Relaxed structures: Sc3Ru2Ni

In Sc3Ru2Ni, a fraction x of the Ru atoms was replaced by Co. Every composition used one cell of 12 atoms with 4 of these sites, and the atoms and the lattice relaxed.

Sc3Ru2Ni (P4/mmm), relaxed in mBEEF (VASP):
{"group": "P4/mmm", "cell": {"a": 3.21, "c": 9.411}, "sites": [["Ni", "1d", 0.5, 0.5, 0.5], ["Ru", "2h", 0.5, 0.5, 0.173], ["Sc", "1a", 0, 0, 0], ["Sc", "2g", 0, 0, 0.3325]]}

Sc6CoRu3Ni2 (I4mm), relaxed in PBEsol (our DFT code):
{"group": "I4mm", "cell": {"a": 4.465, "c": 18.614}, "sites": [["Co", "2a", 0, 0, 0.0865], ["Ni", "2a", 0, 0, 0.2489], ["Ni", "2a", 0, 0, 0.7495], ["Ru", "2a", 0, 0, 0.4143], ["Ru", "2a", 0, 0, 0.5864], ["Ru", "2a", 0, 0, 0.9148], ["Sc", "4b", 0, 0.5, 0.0002], ["Sc", "4b", 0, 0.5, 0.1657], ["Sc", "4b", 0, 0.5, 0.3339]]}

Sc3CoRuNi (I4/mmm), relaxed in PBEsol (our DFT code):
{"group": "I4/mmm", "cell": {"a": 4.433, "c": 18.587}, "sites": [["Co", "4e", 0, 0, 0.3355], ["Ni", "2a", 0, 0, 0], ["Ni", "2b", 0, 0, 0.5], ["Ru", "4e", 0, 0, 0.1649], ["Sc", "4d", 0, 0.5, 0.25], ["Sc", "8g", 0, 0.5, 0.084]]}

Sc3CoRuNi (I4/mmm), relaxed in mBEEF (VASP) (doubtful: a missing or small moment may come from starting with too little spin, or none):
{"group": "I4/mmm", "cell": {"a": 4.486, "c": 18.783}, "sites": [["Co", "4e", 0, 0, 0.3352], ["Ni", "2a", 0, 0, 0], ["Ni", "2b", 0, 0, 0.5], ["Ru", "4e", 0, 0, 0.1648], ["Sc", "4d", 0, 0.5, 0.25], ["Sc", "8g", 0, 0.5, 0.0837]]}

Sc3CoRuNi (I4/mmm), relaxed in HSE06 (our DFT code) (doubtful: a missing or small moment may come from starting with too little spin, or none):
{"group": "I4/mmm", "cell": {"a": 4.474, "c": 18.738}, "sites": [["Co", "4e", 0, 0, 0.3354], ["Ni", "2a", 0, 0, 0], ["Ni", "2b", 0, 0, 0.5], ["Ru", "4e", 0, 0, 0.1646], ["Sc", "4d", 0, 0.5, 0.25], ["Sc", "8g", 0, 0.5, 0.0847]]}

Sc6Co3RuNi2 (I4mm), spin-polarized, relaxed in PBEsol (our DFT code):
{"group": "I4mm", "cell": {"a": 4.406, "c": 18.544}, "sites": [["Co", "2a", 0, 0, 0.0853], ["Co", "2a", 0, 0, 0.5852], ["Co", "2a", 0, 0, 0.916], ["Ni", "2a", 0, 0, 0.2488], ["Ni", "2a", 0, 0, 0.7488], ["Ru", "2a", 0, 0, 0.416], ["Sc", "4b", 0, 0.5, 0.001], ["Sc", "4b", 0, 0.5, 0.1651], ["Sc", "4b", 0, 0.5, 0.3338]]}

Sc3Co2Ni (P4/mmm), spin-polarized, relaxed in mBEEF (VASP):
{"group": "P4/mmm", "cell": {"a": 3.168, "c": 9.427}, "sites": [["Co", "2h", 0.5, 0.5, 0.1695], ["Ni", "1d", 0.5, 0.5, 0.5], ["Sc", "1a", 0, 0, 0], ["Sc", "2g", 0, 0, 0.3312]]}
